Relaxed structures: Ni2In3

The amount of Y in Ni2In3 was varied, by putting it in place of one In atom (6-fold site) in cells of 30, 15 and 10 atoms. In each cell the atoms and the lattice relaxed.

Ni2In3 (P-3m1), relaxed in LAK (VASP):
{"group": "P-3m1", "cell": {"a": 4.473, "c": 5.416}, "sites": [["In", "1a", 0, 0, 0], ["In", "2d", "1/3", "2/3", 0.6468], ["Ni", "2d", "1/3", "2/3", 0.1392]]}

Ni2In3 (P-3m1), relaxed in vdW-DF2 (SIESTA):
{"group": "P-3m1", "cell": {"a": 4.62, "c": 5.545}, "sites": [["In", "1a", 0, 0, 0], ["In", "2d", "1/3", "2/3", 0.6423], ["Ni", "2d", "1/3", "2/3", 0.1369]]}

Y substituting for In (6-fold site) in Ni2In3 (P-3m1), 5.56% Y, relaxed in r2SCAN (our DFT code):
{"group": "P-31m", "cell": {"a": 7.657, "c": 10.561}, "sites": [["In", "1b", 0, 0, 0.5], ["In", "2c", "1/3", "2/3", 0], ["In", "2d", "1/3", "2/3", 0.5], ["In", "6k", 0, 0.3327, 0.3231], ["In", "6k", 0, 0.3344, 0.8213], ["Ni", "6k", 0, 0.333, 0.5698], ["Ni", "6k", 0, 0.3416, 0.0717], ["Y", "1a", 0, 0, 0]]}

Y substituting for In (6-fold site) in Ni2In3 (P-3m1), 5.56% Y, relaxed in PBEsol (our DFT code):
{"group": "P-31m", "cell": {"a": 7.607, "c": 10.519}, "sites": [["In", "1b", 0, 0, 0.5], ["In", "2c", "1/3", "2/3", 0], ["In", "2d", "1/3", "2/3", 0.5], ["In", "6k", 0, 0.333, 0.6771], ["In", "6k", 0, 0.3339, 0.1789], ["Ni", "6k", 0, 0.333, 0.4304], ["Ni", "6k", 0, 0.3407, 0.9284], ["Y", "1a", 0, 0, 0]]}

Y substituting for In (6-fold site) in Ni2In3 (P-3m1), 5.56% Y, relaxed in HSE06 (our DFT code):
{"group": "P-31m", "cell": {"a": 7.643, "c": 10.597}, "sites": [["In", "1b", 0, 0, 0.5], ["In", "2c", "1/3", "2/3", 0], ["In", "2d", "1/3", "2/3", 0.5], ["In", "6k", 0, 0.332, 0.324], ["In", "6k", 0, 0.3353, 0.821], ["Ni", "6k", 0, 0.3332, 0.5703], ["Ni", "6k", 0, 0.3398, 0.0717], ["Y", "1a", 0, 0, 0]]}

Y substituting for In (6-fold site) in Ni2In3 (P-3m1), 5.56% Y, relaxed in vdW-DF2 (SIESTA):
{"group": "P-31m", "cell": {"a": 8.056, "c": 11.042}, "sites": [["In", "1b", 0, 0, 0.5], ["In", "2c", "1/3", "2/3", 0], ["In", "2d", "1/3", "2/3", 0.5], ["In", "6k", 0, 0.329, 0.8209], ["In", "6k", 0, 0.3367, 0.3213], ["Ni", "6k", 0, 0.332, 0.5687], ["Ni", "6k", 0, 0.3377, 0.0702], ["Y", "1a", 0, 0, 0]]}

Y substituting for In (6-fold site) in Ni2In3 (P-3m1), 11.1% Y, relaxed in r2SCAN (our DFT code):
{"group": "R-3", "cell": {"a": 7.738, "c": 15.761}, "sites": [["In", "6c", 0, 0, 0.3347], ["In", "18f", 0.0006, 0.6692, 0.2142], ["Ni", "18f", 0.0004, 0.3431, 0.9531], ["Y", "3a", 0, 0, 0]]}

Y substituting for In (6-fold site) in Ni2In3 (P-3m1), 11.1% Y, relaxed in PBEsol (our DFT code):
{"group": "R-3", "cell": {"a": 7.681, "c": 15.701}, "sites": [["In", "6c", 0, 0, 0.3344], ["In", "18f", 0, 0.3321, 0.7857], ["Ni", "18f", 0.0002, 0.3421, 0.953], ["Y", "3a", 0, 0, 0]]}

Y substituting for In (6-fold site) in Ni2In3 (P-3m1), 11.1% Y, relaxed in HSE06 (our DFT code):
{"group": "R-3", "cell": {"a": 7.726, "c": 15.81}, "sites": [["In", "6c", 0, 0, 0.3349], ["In", "18f", 0.0012, 0.6705, 0.2142], ["Ni", "18f", 0.0002, 0.3413, 0.9532], ["Y", "3a", 0, 0, 0]]}

Y substituting for In (6-fold site) in Ni2In3 (P-3m1), 11.1% Y, relaxed in vdW-DF2 (SIESTA):
{"group": "R-3", "cell": {"a": 8.097, "c": 16.517}, "sites": [["In", "6c", 0, 0, 0.332], ["In", "18f", 0.0035, 0.3289, 0.1194], ["Ni", "18f", 0.0006, 0.6617, 0.0466], ["Y", "3a", 0, 0, 0]]}

Y substituting for In (6-fold site) in Ni2In3 (P-3m1), 16.7% Y, relaxed in r2SCAN (our DFT code):
10
Lattice="4.5055 0 0 -2.2528 3.9019 0 0 0 10.446" pbc="T T T"
Y 0 0 0
Ni 0 2.601 0.78
In 2.253 1.301 1.861
In 0 2.601 3.361
Ni 2.253 1.301 4.509
In 0 0 5.223
Ni 0 2.601 5.937
In 2.253 1.301 7.085
In 0 2.601 8.585
Ni 2.253 1.301 9.666

Y substituting for In (6-fold site) in Ni2In3 (P-3m1), 16.7% Y, relaxed in PBEsol (our DFT code):
10
Lattice="4.4711 0 0 -2.2356 3.8721 0 0 0 10.402" pbc="T T T"
Y 0 0 0
Ni 0 2.581 0.774
In 2.236 1.291 1.852
In 0 2.581 3.346
Ni 2.236 1.291 4.489
In 0 0 5.201
Ni 0 2.581 5.913
In 2.236 1.291 7.056
In 0 2.581 8.55
Ni 2.236 1.291 9.628

Y substituting for In (6-fold site) in Ni2In3 (P-3m1), 16.7% Y, relaxed in LAK (VASP):
10
Lattice="4.6014 0 0 -2.3007 3.9849 0 0 0 10.6793" pbc="T T T"
Y 0 0 0
Ni 0 2.657 0.792
In 2.301 1.328 1.899
In 0 2.657 3.429
Ni 2.301 1.328 4.622
In 0 0 5.34
Ni 0 2.657 6.058
In 2.301 1.328 7.25
In 0 2.657 8.78
Ni 2.301 1.328 9.887

Y substituting for In (6-fold site) in Ni2In3 (P-3m1), 16.7% Y, relaxed in HSE06 (our DFT code):
10
Lattice="4.5119 0 0 -2.2559 3.9074 0 0 0 10.429" pbc="T T T"
Y 0 0 0
Ni 0 2.605 0.763
In 2.256 1.302 1.865
In 0 2.605 3.356
Ni 2.256 1.302 4.499
In 0 0 5.215
Ni 0 2.605 5.93
In 2.256 1.302 7.073
In 0 2.605 8.564
Ni 2.256 1.302 9.666

Y substituting for In (6-fold site) in Ni2In3 (P-3m1), 16.7% Y, relaxed in vdW-DF2 (SIESTA):
10
Lattice="4.7054 0 0 -2.3527 4.075 0 0 0 10.9146" pbc="T T T"
Y 0 0 0
Ni 0 2.717 0.806
In 2.353 1.358 1.931
In 0 2.717 3.498
Ni 2.353 1.358 4.711
In 0 0 5.457
Ni 0 2.717 6.204
In 2.353 1.358 7.416
In 0 2.717 8.984
Ni 2.353 1.358 10.108
